Monoclinic Pd2SeS3 from first principles

The starting structure is that of PdS2 (Pbca), with 1/4 of the S replaced by Se in one ordered arrangement.

How was it computed?
The geometry is from rev-vdW-DF2 (VASP, 450 eV cutoff) under symmetry constraints.

Computing times, on virtual CPUs of a shared server
Method | k-points | One run
rev-vdW-DF2 (VASP) | 5×6×6 | 2.2 min on 8 CPUs
TPSS (VASP) | 5×6×6 | 4.5 min on 6 CPUs
One run is the wall time to compute the 12-atom cell from scratch, at fixed geometry with those k-points, plus any analysis of its bands, orbitals and charges, which differs between methods.

The density of states is a broadened average over interpolated bands, and can be 20% or more from the value at the Fermi level itself. The formation energy's elemental references include the S8 molecule.

Where are the atoms?
Monoclinic, Pc (No. 7), with a = 7.370 Å, b = 5.595 Å, c = 5.685 Å, β = 90.6°
S 2a (0.900, 0.140, 0.614), 2a (0.424, 0.144, 0.889), 2a (0.586, 0.356, 0.112)
Se 2a (0.095, 0.353, 0.389)
Pd 2a (0.506, 0.249, 0.500), 2a (0.989, 0.244, 0.996)

What does the calculation predict?
Method | Formation energy (eV/atom) | Volume per atom (Å³) | Density of states within 0.4 eV of E_F (states/eV per atom)
rev-vdW-DF2 | −0.343 | 19.53 | 0.18

It has no band gap in rev-vdW-DF2, and the states at the Fermi level are mainly Pd d and S p.